ZrWGe (P3m1)

ZrWGe was derived from ZrWC (P3m1; itself made from Ta2C by substitution) by replacing C by Ge.

Method
VASP relaxed the cell in PBE, with PBE PAW potentials (Ge_d, Zr_sv, W_sv), a 520 eV cutoff, Gaussian smearing of 0.1 eV. A copy was also relaxed with SCAN (VASP).

Computing times, on virtual CPUs of a shared server
Method | k-points | One run
PBE (VASP) | 11×11×6 | 39 s on 1 CPU
SCAN (VASP) | 11×11×6 | 3.1 min on 1 CPU
One run is the wall time to compute the 3-atom cell from scratch, at fixed geometry with those k-points, plus any analysis of its bands, orbitals and charges, which differs between methods.

The plasma energy is the unscreened one, from the bands' slopes on the Fermi surface, which was sampled on a fine grid of its own, and not on the k-mesh. It is not the plasmon's energy, which is shifted by transitions between bands. Among metals that have been measured, Drude fits to optical data mostly come within 10% of such values for simple and noble metals. They are up to about 40% lower for transition metals and their compounds, and lower still for strongly correlated ones. The mean over directions is a root mean square. Spin-orbit coupling can matter with W: in tests on metals with 5d elements, it lowered the plasma energy by 5% typically and 17% at most. The product ρλ of resistivity and mean free path follows from the Fermi surface alone, which was sampled on a fine grid of its own, and not on the k-mesh. It assumes one mean free path λ for all electrons, and gives neither ρ nor λ by itself. The smaller it is, the less resistivity a thin film's or wire's surfaces add. As a guide to real films it is rough: among metals that have been measured, fits to resistivity against thickness match it for some, and are larger for most, at times tenfold. The mean over directions is a harmonic one, and can be far from the value in any one direction: here the values in the basal plane and along c differ by a factor of up to 1.7. Spin-orbit coupling can matter with W: in tests on W and Pt, it raised ρλ by 10 to 25%.

Structure
The crystal is trigonal (P3m1). Its primitive cell in fractional coordinates:
a, b, c = 3.357, 3.357, 5.822 Å; α, β, γ = 90°, 90°, 120°
Ge 0 0 0.9819
Zr 0.3333 0.6667 0.3282
W 0.6667 0.3333 0.6899

Properties
Property | PBE | SCAN
Formation energy (eV/atom) | 0.121 | 0.098
Volume per atom (Å³) | 18.94 | 18.44
Drude plasma energy (mean over directions), in eV | 3.62 | n/a
Resistivity times mean free path, ρλ (mean over directions), in 10⁻¹⁶ Ω m² | 17.7 | n/a

It has no band gap in PBE, and the states at the Fermi level are mainly W d and Zr d. The machine-learned potential SevenNet-0 has no result, as it relaxes the crystal to another structure.

Stability
At 0 K, PBE finds no imaginary vibration at the zone centre. In PBE it is unstable against its elements.